Relaxed structures: PtS2

In PtS2, one Pt atom in 9 was replaced by Fe, Ga or Nb. All runs used one cell of 27 atoms, in which the atoms and the lattice relaxed.

PtS2 (P-3m1), relaxed in r2SCAN+rVV10:
{"group": "P-3m1", "cell": {"a": 3.548, "c": 5.21}, "sites": [["Pt", "1a", 0, 0, 0], ["S", "2d", "1/3", "2/3", 0.2358]]}

PtS2 (P-3m1), relaxed in rVV10:
{"group": "P-3m1", "cell": {"a": 3.62, "c": 5.115}, "sites": [["Pt", "1a", 0, 0, 0], ["S", "2d", "1/3", "2/3", 0.2432]]}

Fe substituting for Pt in PtS2 (P-3m1), 1 in 9, spin-polarized, relaxed in r2SCAN+rVV10:
{"group": "R-3m", "cell": {"a": 10.622, "c": 15.048}, "sites": [["Fe", "3a", 0, 0, 0], ["Pt", "6c", 0, 0, 0.3328], ["Pt", "18f", 0, 0.3315, 0], ["S", "18h", 0.1072, 0.2144, 0.9206], ["S", "18h", 0.1106, 0.5553, 0.2523], ["S", "18h", 0.1107, 0.5553, 0.9183]]}

Fe substituting for Pt in PtS2 (P-3m1), 1 in 9, spin-polarized, relaxed in rVV10:
{"group": "R-3m", "cell": {"a": 10.816, "c": 15.001}, "sites": [["Fe", "3a", 0, 0, 0], ["Pt", "6c", 0, 0, 0.3329], ["Pt", "18f", 0, 0.3313, 0], ["S", "18h", 0.1064, 0.2128, 0.9195], ["S", "18h", 0.1103, 0.5552, 0.2508], ["S", "18h", 0.1109, 0.5554, 0.9167]]}

Ga substituting for Pt in PtS2 (P-3m1), 1 in 9, relaxed in r2SCAN+rVV10:
{"group": "R-3m", "cell": {"a": 10.649, "c": 15.345}, "sites": [["Ga", "3a", 0, 0, 0], ["Pt", "6c", 0, 0, 0.3326], ["Pt", "18f", 0, 0.3327, 0], ["S", "18h", 0.107, 0.5535, 0.585], ["S", "18h", 0.1107, 0.5554, 0.9196], ["S", "18h", 0.1111, 0.5555, 0.2539]]}

Ga substituting for Pt in PtS2 (P-3m1), 1 in 9, relaxed in rVV10:
{"group": "R-3m", "cell": {"a": 10.856, "c": 15.229}, "sites": [["Ga", "3a", 0, 0, 0], ["Pt", "6c", 0, 0, 0.3331], ["Pt", "18f", 0, 0.3325, 0], ["S", "18h", 0.1072, 0.5536, 0.5833], ["S", "18h", 0.1108, 0.5554, 0.2519], ["S", "18h", 0.111, 0.5555, 0.9179]]}

Nb substituting for Pt in PtS2 (P-3m1), 1 in 9, spin-polarized, relaxed in r2SCAN+rVV10:
27
Lattice="2.9596 5.2719 5.5158 2.9596 -5.2719 5.5158 6.2288 0 -5.2747" pbc="T T T"
S 2.1 0.044 -1.242
S 8.099 3.406 -1.249
S 5.118 -1.728 -1.122
S 5.126 1.793 -1.109
S 8.201 -3.54 -1.008
S 8.209 0.034 -1.022
Pt 3.054 -1.735 0.087
Pt 6.123 0.022 0.149
Pt 6.113 -3.493 0.156
Pt 9.181 -1.767 0.242
Pt 9.181 1.804 0.242
Nb 9.181 4.909 0.242
S 4.062 0.025 1.347
S 7.112 -1.74 1.422
S 7.109 1.774 1.435
S 5.022 -1.74 4.336
S 5.024 1.774 4.324
S 8.071 0.026 4.412
Pt 6.02 -3.493 5.603
Pt 6.01 0.022 5.61
Pt 9.079 -1.735 5.672
S 3.933 -3.54 6.766
S 3.924 0.034 6.781
S 7.015 -1.728 6.881
S 7.007 1.793 6.868
S 10.033 0.044 7.001
S 4.034 3.406 7.008

Nb substituting for Pt in PtS2 (P-3m1), 1 in 9, spin-polarized, relaxed in rVV10 (doubtful):
27
Lattice="3.0146 5.3816 5.3511 3.0146 -5.3816 5.3511 6.3225 0 -5.1055" pbc="T T T"
S 2.095 0.047 -1.26
S 8.303 3.51 -1.334
S 5.191 -1.766 -1.118
S 5.224 1.846 -1.126
S 8.344 -3.664 -1.008
S 8.342 0.011 -1.041
Pt 3.066 -1.75 0.107
Pt 6.218 -3.564 0.171
Pt 9.329 -1.83 0.246
Pt 6.223 0.027 0.154
Pt 9.329 1.853 0.246
Nb 9.329 4.955 0.246
S 7.226 -1.774 1.445
S 4.119 0.043 1.375
S 7.224 1.823 1.44
S 5.11 -1.774 4.154
S 8.218 0.043 4.224
S 5.112 1.823 4.158
Pt 6.119 -3.564 5.427
Pt 6.114 0.027 5.444
Pt 9.27 -1.75 5.491
S 3.992 -3.664 6.607
S 3.995 0.011 6.639
S 7.145 -1.766 6.716
S 7.112 1.846 6.725
S 10.241 0.047 6.858
S 4.034 3.51 6.933
